Relaxed structures: IrRhCo2

In IrRhCo2, every Ir atom was replaced by Ni or Pt. Each began in the structure of IrRhCo2, and the atoms and the lattice relaxed within its symmetry.

NiRhCo2 (R-3m), held on the lattice of IrRhCo2, spin-polarized, relaxed in PBE (VASP):
{"group": "R-3m", "cell": {"a": 2.655, "c": 25.285}, "sites": [["Co", "6c", 0, 0, 0.2473], ["Ni", "3b", 0, 0, 0.5], ["Rh", "3a", 0, 0, 0]]}
